Relaxed structures: Al3S4

One point defect at a time was put into Al3S4: Al vacancy (4-fold site); Al vacancy (6-fold site); S vacancy. The perfect cell has 56 atoms. Its lattice was held, and the atoms relaxed.

Al3S4 (Fd-3m), relaxed in AM05 (SIESTA):
{"group": "Fd-3m", "origin": 2, "cell": {"a": 10.037}, "sites": [["Al", "8a", 0.125, 0.125, 0.125], ["Al", "16d", 0, 0, 0.5], ["S", "32e", 0.0075, 0.0075, 0.7425]]}

A neutral Al vacancy (4-fold site) in Al3S4 (Fd-3m), 56-atom cell, relaxed in PBEsol (VASP):
{"group": "P-43m", "cell": {"a": 9.995}, "sites": [["Al", "3c", 0, 0.5, 0.5], ["Al", "4e", 0.2481, 0.2481, 0.2481], ["Al", "4e", 0.3752, 0.3752, 0.6248], ["Al", "12i", 0.1249, 0.1249, 0.6348], ["S", "4e", 0.132, 0.132, 0.868], ["S", "4e", 0.3814, 0.3814, 0.3814], ["S", "12i", 0.1179, 0.1179, 0.3849], ["S", "12i", 0.1324, 0.3691, 0.6309]]}

A neutral Al vacancy (4-fold site) in Al3S4 (Fd-3m), 56-atom cell, relaxed in AM05 (SIESTA):
{"group": "P-43m", "cell": {"a": 10.037}, "sites": [["Al", "3c", 0, 0.5, 0.5], ["Al", "4e", 0.2482, 0.2482, 0.2482], ["Al", "4e", 0.3752, 0.3752, 0.6248], ["Al", "12i", 0.125, 0.125, 0.6344], ["S", "4e", 0.1323, 0.1323, 0.8677], ["S", "4e", 0.3817, 0.3817, 0.3817], ["S", "12i", 0.1176, 0.1176, 0.3852], ["S", "12i", 0.1326, 0.3689, 0.6311]]}

A neutral Al vacancy (6-fold site) in Al3S4 (Fd-3m), 56-atom cell, relaxed in PBEsol (VASP):
{"group": "R-3m", "cell": {"a": 14.135, "c": 17.312}, "sites": [["Al", "6c", 0, 0, 0.3723], ["Al", "9e", 0, 0.5, 0], ["Al", "18g", 0, 0.251, 0.5], ["Al", "18h", 0.0014, 0.5007, 0.6208], ["Al", "18h", 0.0822, 0.1643, 0.159], ["S", "6c", 0, 0, 0.2399], ["S", "18h", 0.0022, 0.5011, 0.2448], ["S", "18h", 0.0791, 0.1582, 0.916], ["S", "18h", 0.088, 0.176, 0.4189], ["S", "36i", 0.0116, 0.2545, 0.2467]]}

A neutral Al vacancy (6-fold site) in Al3S4 (Fd-3m), 56-atom cell, relaxed in AM05 (SIESTA):
{"group": "R-3m", "cell": {"a": 14.195, "c": 17.385}, "sites": [["Al", "6c", 0, 0, 0.3721], ["Al", "9e", 0, 0.5, 0], ["Al", "18g", 0, 0.2507, 0.5], ["Al", "18h", 0.0014, 0.5007, 0.6206], ["Al", "18h", 0.0823, 0.1646, 0.1594], ["S", "6c", 0, 0, 0.2396], ["S", "18h", 0.0023, 0.5012, 0.2446], ["S", "18h", 0.0789, 0.1579, 0.9158], ["S", "18h", 0.0882, 0.1764, 0.419], ["S", "36i", 0.0121, 0.2549, 0.2466]]}

A neutral S vacancy in Al3S4 (Fd-3m), 56-atom cell, relaxed in PBEsol (VASP):
{"group": "R3m", "cell": {"a": 14.135, "c": 17.312}, "sites": [["Al", "3a", 0, 0, 0.0918], ["Al", "3a", 0, 0, 0.3675], ["Al", "3a", 0, 0, 0.7493], ["Al", "9b", 0.0029, 0.5015, 0.0018], ["Al", "9b", 0.0048, 0.5024, 0.7457], ["Al", "9b", 0.0831, 0.1661, 0.5382], ["Al", "9b", 0.1538, 0.0769, 0.1921], ["Al", "9b", 0.1676, 0.3352, 0.7059], ["Al", "18c", 0.0888, 0.4189, 0.5462], ["S", "3a", 0, 0, 0.6154], ["S", "9b", 0.0798, 0.1596, 0.2866], ["S", "9b", 0.088, 0.176, 0.7942], ["S", "9b", 0.1566, 0.0783, 0.4568], ["S", "9b", 0.1671, 0.3342, 0.4669], ["S", "9b", 0.1691, 0.3382, 0.947], ["S", "9b", 0.1773, 0.0887, 0.959], ["S", "18c", 0.0078, 0.2502, 0.6218], ["S", "18c", 0.0773, 0.4003, 0.7922]]}

A neutral S vacancy in Al3S4 (Fd-3m), 56-atom cell, relaxed in AM05 (SIESTA):
{"group": "R3m", "cell": {"a": 14.195, "c": 17.385}, "sites": [["Al", "3a", 0, 0, 0.0895], ["Al", "3a", 0, 0, 0.3677], ["Al", "3a", 0, 0, 0.7492], ["Al", "9b", 0.0031, 0.5015, 0.002], ["Al", "9b", 0.0047, 0.5024, 0.7454], ["Al", "9b", 0.0831, 0.1662, 0.5385], ["Al", "9b", 0.1517, 0.0758, 0.1917], ["Al", "9b", 0.1675, 0.335, 0.706], ["Al", "18c", 0.0885, 0.4188, 0.5463], ["S", "3a", 0, 0, 0.6152], ["S", "9b", 0.0796, 0.1593, 0.2865], ["S", "9b", 0.0882, 0.1764, 0.7944], ["S", "9b", 0.1563, 0.0782, 0.457], ["S", "9b", 0.1673, 0.3346, 0.4674], ["S", "9b", 0.1694, 0.3387, 0.9466], ["S", "9b", 0.1774, 0.0887, 0.959], ["S", "18c", 0.008, 0.2504, 0.6218], ["S", "18c", 0.0778, 0.4005, 0.7923]]}
